Orthorhombic MnTiS2Br2 from first principles

This crystal was derived from MnTiO2Br2 (Pmm2; itself made from CrSBr by substitution) by replacing O by S.

The geometry is from rev-vdW-DF2 (VASP, 520 eV cutoff) under symmetry constraints. Single-point runs followed with TPSS (VASP).

Computing times, on virtual CPUs of a shared server
Method | k-points | One run
rev-vdW-DF2 (VASP) | 10×9×4 | 2.7 min on 12 CPUs
TPSS (VASP) | 10×9×4 | 31 min on 6 CPUs
One run is the wall time to compute the 6-atom cell from scratch, at fixed geometry with those k-points, plus any analysis of its bands, orbitals and charges, which differs between methods.

The cell's proportions changed by 44% as it relaxed. The density of states is a broadened average over interpolated bands, and can be 20% or more from the value at the Fermi level itself. The formation energy's elemental references include the Br2 molecule, antiferromagnetic fcc Mn and the S8 molecule. The spins were started parallel, and another order may lie lower.

Property | Method and value
Formation energy (eV/atom) | rev-vdW-DF2 gives −1.159
Spin moment per atom (μB) | rev-vdW-DF2 gives 0.65, TPSS gives 0.67
Volume per atom (Å³) | rev-vdW-DF2 gives 21.81
Density of states at E_F (states/eV per atom) | rev-vdW-DF2 gives 0.62, TPSS gives 0.54

It has no band gap in rev-vdW-DF2, and the states at the Fermi level are mainly Ti d and Mn d. Local-orbital LDA in the program CP2K disagrees on the volume per atom, giving 20.28 Å³.

The crystal is orthorhombic (Pmm2). Its primitive cell in POSCAR format:
MnTiS2Br2
1.0
3.5374 0 0
0 0 -4.843
0 7.6392 0
S Ti Mn Br
2 1 1 2
Direct
0.5 0.5 0.8924
0 0 0.1076
0.5 0 0.8907
0 0.5 0.1117
0 0 0.6437
0.5 0.5 0.3539